Computed properties of BaSrZn (F-43m)

BaSrZn was modelled from BaSrIn (F-43m) by replacing In by Zn.

How was it computed?
The geometry is from r2SCAN (our DFT code, 500 eV cutoff) under symmetry constraints. Values from the hybrid HSE06 (our DFT code) follow a separate relaxation.

Computing times, on virtual CPUs of a shared AMD EPYC server
Method | k-points | One run
r2SCAN (our DFT code) | 8×8×8 | 42 s on 1 CPU
rSCAN (GPAW) | 8×8×8 | not given
MS-B86bl (VASP) | 8×8×8 | not given
HSE06 (our DFT code) | 7×7×7 | 33 s on 4 CPUs
HISS (our DFT code) | 7×7×7 | 33 s on 4 CPUs
One run is the wall time to compute the 3-atom cell from scratch, at fixed geometry with those k-points, plus any analysis of its bands, orbitals and charges, which differs between methods.

The plasma energy is the unscreened one, from the bands' slopes on the Fermi surface, which was sampled on a fine grid of its own, and not on the k-mesh. It is not the plasmon's energy, which is shifted by transitions between bands. Among metals that have been measured, Drude fits to optical data mostly come within 10% of such values for simple and noble metals. They are up to about 40% lower for transition metals and their compounds, and lower still for strongly correlated ones. The resistivity is only the part that phonons cause in a perfect, ordered crystal, by the Boltzmann equation with harmonic phonons and no thermal expansion. In tests, half of 74 compounds measured 1.1 to 2 times r2SCAN's value, or 1.2 to 2.1 times PBEsol's, in part from their defects. A quarter measured more, carbides often several times as much, and a few about a third less than was computed. With a mean free path under about 3 nm a real metal's resistivity begins to saturate. That is left out, and may be why PBEsol puts titanium's and vanadium's about 25% high. Vanadium's is 60% high in r2SCAN, which makes its coupling too strong. HSE06 tends to make a metal's bands too wide and its moments too large, so a GGA is often nearer to measurement.

Where are the atoms?
data_BaSrZn
_symmetry_space_group_name_H-M 'F-43m'
_symmetry_Int_Tables_number 216
_cell_length_a 7.998
_cell_length_b 7.998
_cell_length_c 7.998
_cell_angle_alpha 90
_cell_angle_beta 90
_cell_angle_gamma 90
loop_
_atom_site_label
_atom_site_fract_x
_atom_site_fract_y
_atom_site_fract_z
Sr1 0 0 0.5
Zn1 0.25 0.25 0.25
Ba1 0 0 0

What does the calculation predict?
Property | r2SCAN | HSE06
Formation energy (eV/atom) | −0.011 | 0.022
Volume per atom (Å³) | 42.64 | 44.82
Resistivity from phonons at 300 K (mean over directions), in μΩ cm | 132 | n/a
Drude plasma energy (mean over directions), in eV | 2.75 | n/a

It has no band gap in r2SCAN. It has none in HSE06 or HISS either.

What is known of its stability?
At 0 K, r2SCAN finds no imaginary vibration in a supercell of 24 atoms, though the hybrid HISS in our DFT code finds almost no stiffness against one strain.